Relaxed structures: BaSi6N8O

In BaSi6N8O, one Si atom in 12 (next to 3 N and 1 O) was replaced by Al, V or Ga. All runs used one cell of 32 atoms, in which the atoms and the lattice relaxed.

BaSi6N8O (Cm), relaxed in r2SCAN (VASP):
{"group": "Cm", "cell": {"a": 10.855, "b": 8.118, "c": 4.839, "beta": 116.47}, "sites": [["Ba", "2a", 0.0002, 0.5, 0.4874], ["N", "2a", 0.1879, 0, 0.3639], ["N", "2a", 0.3121, 0.5, 0.9882], ["N", "4b", 0.2225, 0.1747, 0.9061], ["N", "4b", 0.2774, 0.3254, 0.4611], ["N", "4b", 0.5, 0.2281, 0.0513], ["O", "2a", 0.5, 0.5, 0.608], ["Si", "2a", 0.1612, 0, 0.6869], ["Si", "2a", 0.3388, 0.5, 0.3645], ["Si", "4b", 0.1594, 0.1959, 0.1813], ["Si", "4b", 0.3406, 0.304, 0.8625]]}

BaSi6N8O (started in Cm), relaxed in PBEsol (VASP) (doubtful: it relaxed to a cell whose proportions differ from the given one's by over 8%):
{"group": "Imm2", "cell": {"a": 8.138, "b": 9.735, "c": 4.841}, "sites": [["Ba", "2a", 0, 0, 0.0199], ["N", "4c", 0.2256, 0, 0.4458], ["N", "4d", 0, 0.3124, 0.8251], ["N", "8e", 0.1751, 0.2777, 0.3169], ["O", "2b", 0, 0.5, 0.385], ["Si", "4d", 0, 0.3389, 0.4743], ["Si", "8e", 0.1961, 0.3411, 0.9784]]}

Al substituting for Si (next to 3 N and 1 O) in BaSi6N8O (Cm), 1 in 12, spin-polarized, relaxed in r2SCAN (VASP):
32
Lattice="-4.0911 -4.8526 -2.4474 4.0911 -4.8526 -2.4474 4.0911 -4.8437 7.3236" pbc="T T T"
N -1.473 -7.455 -3.417
N 1.473 -7.455 -3.417
Al 0 -8.128 -2.57
Si -2.51 -6.399 -2.556
Si 2.51 -6.399 -2.556
N 2.671 -7.066 -0.926
N 0 -1.79 -0.87
N 0 -7.856 -0.771
O 4.091 -4.913 -0.587
N 2.181 -9.714 -0.259
Si 4.091 -6.441 -0.159
Si 1.58 -11.272 -0.133
Si 1.572 -8.154 -0.104
Ba 0 -4.842 0.075
N 4.091 -6.705 1.548
N 1.42 -2.213 1.521
N 4.091 -12.712 1.559
N -1.439 -7.55 1.551
N 1.439 -7.55 1.551
N 1.91 -4.861 2.189
Si 0 -8.124 2.309
Si 2.511 -6.42 2.314
Si 2.52 -3.302 2.343
Ba 4.091 -9.706 2.56
N 2.694 -7.031 3.946
N 5.488 -7.031 3.946
O 4.091 -4.846 4.378
N 2.216 -9.68 4.706
N 5.966 -9.68 4.706
Si 4.091 -6.419 4.749
Si 1.599 -8.109 4.772
Si 6.583 -8.109 4.772

Al substituting for Si (next to 3 N and 1 O) in BaSi6N8O (Cm), 1 in 12, spin-polarized, relaxed in PBEsol (VASP) (doubtful):
32
Lattice="-4.1056 -4.8533 -2.4542 4.1056 -4.8533 -2.4542 4.1056 -4.8398 7.3349" pbc="T T T"
N -1.471 -7.443 -3.435
N 1.471 -7.443 -3.435
Al 0 -8.123 -2.578
Si -2.52 -6.394 -2.565
Si 2.52 -6.394 -2.565
N 2.683 -7.075 -0.939
N 0 -1.798 -0.871
N 0 -7.843 -0.776
O 4.106 -4.912 -0.611
N 2.21 -9.714 -0.261
Si 4.106 -6.449 -0.167
Si 1.58 -11.269 -0.145
Si 1.574 -8.158 -0.111
Ba 0 -4.848 0.142
N -1.442 -7.543 1.544
N 1.442 -7.543 1.544
N 4.106 -6.713 1.543
N 1.423 -2.222 1.515
N 4.106 -12.701 1.554
O 0 -9.696 1.911
N 1.896 -4.861 2.193
Si 0 -8.115 2.307
Si 2.525 -6.415 2.31
Si 2.531 -3.304 2.344
Ba 4.106 -9.709 2.631
N 2.708 -7.037 3.943
N 5.503 -7.037 3.943
N 2.235 -9.674 4.703
N 5.976 -9.674 4.703
Si 1.601 -8.109 4.775
Si 6.611 -8.109 4.775
Si 4.106 -6.421 4.755

V substituting for Si (next to 3 N and 1 O) in BaSi6N8O (Cm), 1 in 12, spin-polarized, relaxed in r2SCAN (VASP):
32
Lattice="-4.0964 -4.8832 -2.448 4.0964 -4.8832 -2.448 4.0964 -4.868 7.3135" pbc="T T T"
N -1.477 -7.477 -3.431
N 1.477 -7.477 -3.431
V 0 -8.168 -2.577
Si -2.515 -6.403 -2.55
Si 2.515 -6.403 -2.55
N 2.669 -7.117 -0.932
N 0 -1.795 -0.864
N 0 -7.965 -0.75
O 4.096 -4.98 -0.586
N 2.206 -9.783 -0.268
Si 4.096 -6.538 -0.158
Si 1.586 -11.333 -0.138
Si 1.609 -8.229 -0.092
Ba 0 -4.845 0.117
N 4.096 -12.781 1.546
N -1.446 -7.598 1.546
N 1.446 -7.598 1.546
N 4.096 -6.745 1.543
N 1.427 -2.234 1.516
O 0 -9.748 1.914
N 1.89 -4.9 2.181
Si 0 -8.173 2.297
Si 2.51 -6.45 2.31
Si 2.487 -3.346 2.356
Ba 4.096 -9.76 2.58
N 2.699 -7.055 3.943
N 5.494 -7.055 3.943
N 2.21 -9.722 4.663
N 5.983 -9.722 4.663
Si 1.611 -8.16 4.735
Si 6.582 -8.16 4.735
Si 4.096 -6.438 4.74

V substituting for Si (next to 3 N and 1 O) in BaSi6N8O (Cm), 1 in 12, spin-polarized, relaxed in PBEsol (VASP) (doubtful: it relaxed to a cell whose proportions differ from the given one's by over 8%):
32
Lattice="-4.1067 -4.8883 -2.4498 4.1067 -4.8883 -2.4498 4.1067 -4.8722 7.3167" pbc="T T T"
N -1.471 -7.483 -3.431
N 1.471 -7.483 -3.431
V 0 -8.179 -2.583
Si -2.519 -6.409 -2.55
Si 2.519 -6.409 -2.55
N 2.677 -7.125 -0.934
N 0 -1.802 -0.861
N 0 -7.981 -0.758
O 4.107 -4.976 -0.618
N 2.231 -9.793 -0.282
Si 4.107 -6.541 -0.16
Si 1.591 -11.342 -0.14
Si 1.613 -8.24 -0.096
Ba 0 -4.843 0.17
N 4.107 -12.792 1.547
N -1.45 -7.604 1.543
N 1.45 -7.604 1.543
N 4.107 -6.746 1.546
N 1.43 -2.237 1.516
O 0 -9.759 1.886
N 1.875 -4.904 2.167
Si 0 -8.18 2.293
Si 2.516 -6.453 2.309
Si 2.493 -3.352 2.354
Ba 4.107 -9.77 2.644
N 2.706 -7.067 3.943
N 5.508 -7.067 3.943
N 2.231 -9.731 4.657
N 5.983 -9.731 4.657
Si 1.611 -8.17 4.737
Si 6.602 -8.17 4.737
Si 4.107 -6.448 4.742

Ga substituting for Si (next to 3 N and 1 O) in BaSi6N8O (Cm), 1 in 12, spin-polarized, relaxed in r2SCAN (VASP):
32
Lattice="-4.105 -4.8477 -2.4442 4.105 -4.8477 -2.4442 4.105 -4.8558 7.3473" pbc="T T T"
N -1.507 -7.413 -3.443
N 1.507 -7.413 -3.443
Ga 0 -8.082 -2.539
Si -2.538 -6.388 -2.533
Si 2.538 -6.388 -2.533
N 2.675 -7.083 -0.919
N 0 -1.779 -0.868
N 0 -7.861 -0.7
O 4.105 -4.947 -0.673
N 2.215 -9.722 -0.216
Si 4.105 -6.453 -0.158
Si 1.583 -11.266 -0.117
Si 1.587 -8.171 -0.076
Ba 0 -4.863 0.135
N 1.43 -2.235 1.526
N 4.105 -12.707 1.58
N -1.451 -7.562 1.577
N 1.451 -7.562 1.577
N 4.105 -6.693 1.551
N 1.89 -4.874 2.228
Si 0 -8.126 2.323
Si 2.522 -6.418 2.327
Si 2.518 -3.323 2.368
Ba 4.105 -9.672 2.518
N 2.716 -7.05 3.954
N 5.494 -7.05 3.954
O 4.105 -4.858 4.402
N 2.22 -9.683 4.756
N 5.99 -9.683 4.756
Si 1.606 -8.105 4.778
Si 6.604 -8.105 4.778
Si 4.105 -6.432 4.77

Ga substituting for Si (next to 3 N and 1 O) in BaSi6N8O (Cm), 1 in 12, spin-polarized, relaxed in PBEsol (VASP) (doubtful):
32
Lattice="-4.1132 -4.8608 -2.4617 4.1132 -4.8608 -2.4617 4.1132 -4.8408 7.3442" pbc="T T T"
N -1.502 -7.43 -3.467
N 1.502 -7.43 -3.467
Ga 0 -8.098 -2.567
Si -2.535 -6.391 -2.565
Si 2.535 -6.391 -2.565
N 2.686 -7.098 -0.946
N 0 -1.785 -0.873
N 0 -7.859 -0.73
O 4.113 -4.946 -0.708
N 2.212 -9.735 -0.273
Si 1.581 -11.288 -0.153
Si 4.113 -6.458 -0.182
Si 1.589 -8.176 -0.101
Ba 0 -4.828 0.135
N 4.113 -6.706 1.532
N 1.427 -2.238 1.516
N 4.113 -12.724 1.55
N -1.452 -7.564 1.553
N 1.452 -7.564 1.553
N 1.901 -4.874 2.189
Si 0 -8.13 2.309
Si 2.532 -6.427 2.309
Si 2.525 -3.316 2.361
Ba 4.113 -9.727 2.647
N 2.721 -7.048 3.94
N 5.506 -7.048 3.94
O 4.113 -4.849 4.365
N 2.251 -9.68 4.717
N 5.976 -9.68 4.717
Si 1.608 -8.116 4.773
Si 6.619 -8.116 4.773
Si 4.113 -6.427 4.759
